Monoclinic Cu2C2N2SeS from first principles

This crystal was modelled from CuCNS (R3m) by replacing 50% of the S by Se in an ordered pattern.

We optimised the atoms and lattice with plane-wave PBEsol in our DFT code, keeping the symmetry. We then ran the hybrid HSE06 (our DFT code) on the result. For comparison we relaxed it with the machine-learned potential PET-MAD-S 1.6.

Computing times, on virtual CPUs of a shared AMD EPYC server
Method | k-points | One run
PBEsol (our DFT code) | 5×7×4 | 41 s on 1 CPU
r2SCAN (VASP) | 5×7×4 | not given
SCAN0 (VASP) | 3×4×2 | not given
HSE06 (our DFT code) | 3×4×3 | 1.8 min on 1 CPU
RPA@r2SCAN (VASP) | n/a | not given
PET-MAD-S 1.6 | n/a | under 1 s on 1 CPU
One run is the wall time to compute the 8-atom cell from scratch, at fixed geometry with those k-points, plus any analysis of its bands, orbitals and charges, which differs between methods. Semilocal runs correct the energies, forces and stresses of HSE06 (our DFT code) for a coarse k-mesh, and a single run's time leaves them out. The RPA's time for a cell covers about twenty starts of its program, on the primitive cell and several k-meshes, which count as one run.

The formation energy's elemental references include diamond-cubic C and the S8 molecule. The HSE06 k-mesh is coarse, which can put its gap about 0.05 eV off.

Property | Method and value
Band gap (eV) | PBEsol gives 1.97, HSE06 gives 3.15
Formation energy (eV/atom) | PBEsol gives 0.233, PET-MAD-S 1.6 gives 0.152
Volume per atom (Å³) | PBEsol gives 17.82, PET-MAD-S 1.6 gives 18.11
Bulk modulus (GPa) | PET-MAD-S 1.6 gives 49
Harmonic-mean electron mass (m_e) | PBEsol gives 1.692

In PBEsol the gap is indirect; the valence edge is mainly Cu d and Se p. SCAN0 typically makes a semiconductor's gap 0.7 eV too wide. The hybrid SCAN0 in the program VASP disagrees on the band gap, giving 4.01 eV.

At 0 K, PET-MAD-S 1.6 finds no imaginary vibration in a supercell of 64 atoms. In PBEsol it is unstable against its elements. The RPA's numerical error is about 5 meV per atom in a crystal with a clear gap and 15 in one without, or at times three times that, so it doesn't resolve smaller differences. In RPA@r2SCAN (VASP), at the PBEsol geometry and so with some strain energy, this crystal's formation energy from the elements is 0.206 eV/atom.

The crystal is monoclinic (Pm). Its primitive cell in extended XYZ format, in Å:
8
Lattice="-1.9304 -1.1145 -5.494 -1.9325 3.3472 0 5.8113 3.3552 -0.0092" pbc="T T T"
C 0.032 0.019 -3.092
C 1.918 3.339 -3.026
N 0.065 0.038 -1.921
N 1.879 3.316 -1.857
S 0.016 0.009 -4.761
Se 1.935 3.348 -4.846
Cu 0.111 0.064 -0.057
Cu -0.105 2.171 -5.487